Crystal record: K3H3Br2ClI3 (P1)

K3H3Br2ClI3 was derived from KHClI (Pm) by replacing 66.7% of the Cl by Br in an ordered pattern.

How was it computed?
The geometry is from PBEsol (our DFT code, 420 eV cutoff). Single-point runs followed with the hybrid HSE06 (VASP).

Computing times, on virtual CPUs of a shared Intel Xeon server
Method | k-points | One run
PBEsol (our DFT code) | 4×4×3 | 3.4 min on 1 CPU
r2SCAN (our DFT code) | 4×4×3 | 2.8 min on 1 CPU
TASK (VASP) | 4×4×3 | not given
PBE0 (our DFT code) | 2×2×2 | 2.4 min on 1 CPU
HSE06 (VASP) | 2×2×2 | not given
One run is the wall time to compute the 12-atom cell from scratch, at fixed geometry with those k-points, plus any analysis of its bands, orbitals and charges, which differs between methods.

Spin-orbit coupling is left out of the properties listed below, though the crystal holds I. The formation energy's elemental references include the Br2 molecule and the I2 molecule.

What does the calculation predict?
Method | Band gap (eV) | Formation energy (eV/atom) | Volume per atom (Å³) | Mean static permittivity
PBEsol | 3.92 | −1.029 | 36.81 | 6.1
HSE06 | 4.90 | n/a | n/a | n/a

In PBEsol the gap is indirect; the valence edge is mainly I p. Local-orbital LDA in the program CP2K disagrees on the volume per atom, giving 33.27 Å³.

What is known of its stability?
At 0 K, PBEsol finds no imaginary vibration at the zone centre, though r2SCAN in our DFT code finds almost no stiffness against one strain.

Where are the atoms?
data_K3H3Br2ClI3
_symmetry_space_group_name_H-M 'P1'
_symmetry_Int_Tables_number 1
_cell_length_a 6.697
_cell_length_b 8.169
_cell_length_c 8.722
_cell_angle_alpha 103.63
_cell_angle_beta 95.26
_cell_angle_gamma 105.06
loop_
_atom_site_label
_atom_site_fract_x
_atom_site_fract_y
_atom_site_fract_z
H1 0.4338 0.1922 0.7366
H2 0.1172 0.5487 0.0682
H3 0.7722 0.8638 0.4126
Cl1 0.0495 0.6071 0.9419
Br1 0.687 0.9208 0.2683
Br2 0.3448 0.2474 0.5926
K1 0.0098 0.002 0.0074
K2 0.6713 0.3394 0.3331
K3 0.3358 0.6661 0.67
I1 0.5254 0.0915 0.9299
I2 0.1888 0.4298 0.2609
I3 0.8549 0.7565 0.6035